Crystal record: TaCu5Al4 (P4/mmm)

TaCu5Al4 was modelled from TaCo5Al4 (P4/mmm) by replacing Co by Cu.

We optimised the atoms and lattice with plane-wave r2SCAN in VASP, keeping the symmetry. We then ran RPA@r2SCAN (VASP) on the result.

Computing times, on virtual CPUs of a shared AMD EPYC server
Method | k-points | One run
r2SCAN (VASP) | 12×12×2 | not given
r2SCAN (GPAW) | 12×12×2 | 3.2 min on 6 CPUs
rSCAN (VASP) | 12×12×2 | not given
rMGGAC (VASP) | 12×12×2 | not given
RPA@r2SCAN (VASP) | n/a | not given
One run is the wall time to compute the 10-atom cell from scratch, at fixed geometry with those k-points, plus any analysis of its bands, orbitals and charges, which differs between methods. The RPA's time for a cell covers about twenty starts of its program, on the primitive cell and several k-meshes, which count as one run.

The RPA's numerical error is about 5 meV per atom in a crystal with a clear gap and 15 in one without, or at times three times that, so it doesn't resolve smaller differences. The density of states is a broadened average over interpolated bands, and can be 20% or more from the value at the Fermi level itself.

The crystal is tetragonal (P4/mmm). Its primitive cell in extended XYZ format, in Å:
10
Lattice="2.9571 0 0 0 2.9571 0 0 0 15.0997" pbc="T T T"
Al 0 0 3.14
Al 0 0 11.959
Al 0 0 6.093
Al 0 0 9.007
Cu 1.479 1.479 7.55
Cu 1.479 1.479 1.796
Cu 1.479 1.479 13.303
Cu 1.479 1.479 4.654
Cu 1.479 1.479 10.446
Ta 0 0 0

Property | Method and value
Formation energy (eV/atom) | r2SCAN gives −0.171, RPA@r2SCAN gives −0.135
Volume per atom (Å³) | r2SCAN gives 13.20
Density of states at E_F (states/eV per atom) | r2SCAN gives 0.21

It has no band gap in r2SCAN, and the states at the Fermi level are mainly Ta d and Cu d. The machine-learned potential MACE-MPA-0 has no result, as it relaxes the crystal to another structure. The force field EAM has no result, as it relaxes the parent to another structure.